Relaxed structures: Mo2SeS3

The amount of In in a sheet of Mo2SeS3 was varied, by putting it in place of one Mo atom (next to 4 S and 2 Se) in cells of 36 and 12 atoms. In each cell the atoms and the in-plane lattice relaxed.

A sheet of Mo2SeS3, relaxed in PBEsol (Quantum ESPRESSO):
12
Lattice="6.3346 -0.0008 0 -3.1676 5.4858 0 0 0 16.4371" pbc="T T F"
Se 3.166 1.829 6.5
S 0.001 1.828 6.669
S -1.585 4.572 6.698
S 1.584 4.57 6.669
Mo 6.323 0.006 8.22
Mo -1.572 2.736 8.219
Mo 1.572 2.749 8.218
Mo 0.011 5.479 8.219
S 3.166 1.829 9.741
S 0.001 1.828 9.77
S 1.585 4.571 9.77
Se -1.585 4.572 9.938

In substituting for Mo (next to 4 S and 2 Se) in a sheet of Mo2SeS3, 25% In, spin-polarized, relaxed in PBEsol (Quantum ESPRESSO):
12
Lattice="-3.3721 5.7298 0 -3.2761 -5.6739 0 0 0 16.4371" pbc="T T F"
Se -3.348 2.067 6.464
S -1.546 -1.015 6.643
S -3.289 -3.772 6.727
S -5.096 -0.956 6.714
Mo -4.941 -2.821 8.219
Mo -1.631 -2.801 8.233
In -3.29 0.008 8.219
Mo -0.028 -0.024 8.206
S -3.292 -3.777 9.711
S -3.358 2.055 9.724
S -1.531 -0.991 9.795
Se -5.102 -0.97 9.975
